Cubic Rb4Br3Cl from first principles

This crystal was derived from CsCl (Pm-3m) by replacing 75% of the Cl by Br in an ordered pattern, then replacing Cs by Rb.

PBEsol: plane-wave DFT (our DFT code), gave the structure
G0W0@PBE: many-body GW (VASP), at the PBEsol geometry
MACE-MPA-0: machine-learned potential, relaxed for itself
r2SCAN+D4: meta-GGA DFT (our DFT code), relaxed for itself

Computing times, on virtual CPUs of a shared Intel Xeon (Granite Rapids) server
Method | k-points | One run
PBEsol (our DFT code) | 5×5×5 | 20 s on 1 CPU
r2SCAN+D4 (our DFT code) | 5×5×5 | 15 s on 1 CPU
HSE06@PBE (GPAW) | 3×3×3 | not given
G0W0@PBE (VASP) | 2×2×2 | not given
MACE-MPA-0 | n/a | under 1 s on 1 CPU
One run is the wall time to compute the 8-atom cell from scratch, at fixed geometry with those k-points, plus any analysis of its bands, orbitals and charges, which differs between methods.

The G0W0@PBE gap is rough, as its k-mesh is coarse. The formation energy's elemental references include the Br2 molecule.

The crystal is cubic (Im-3m). Its primitive cell in extended XYZ format, in Å:
8
Lattice="4.0314 4.0314 4.0314 -4.0314 4.0314 -4.0314 -4.0314 -4.0314 4.0314" pbc="T T T"
Br 2.016 2.016 2.016
Br -2.016 2.016 2.016
Br -2.016 -2.016 2.016
Cl -2.016 2.016 -2.016
Rb 0 0 0
Rb -4.031 0 0
Rb 0 0 4.031
Rb 0 4.031 0

At 0 K, PBEsol finds no imaginary vibration at the zone centre.

Property | PBEsol | G0W0@PBE | MACE-MPA-0 | r2SCAN+D4
Band gap (eV) | 4.20 | 6.80 | n/a | 5.04
Formation energy (eV/atom) | −1.859 | n/a | −1.869 | −2.128
Volume per atom (Å³) | 32.76 | n/a | 35.62 | 33.61
Mean static permittivity | 8.9 | n/a | n/a | 7.4
Bulk modulus (GPa) | 18 | n/a | 17 | 19
Harmonic-mean electron mass (m_e) | 0.318 | n/a | n/a | 0.340
Harmonic-mean hole mass (m_e) | 1.06 | n/a | n/a | 1.17

In PBEsol the gap is direct; the valence edge is mainly Br p; the conduction edge is mainly Rb s and Br s.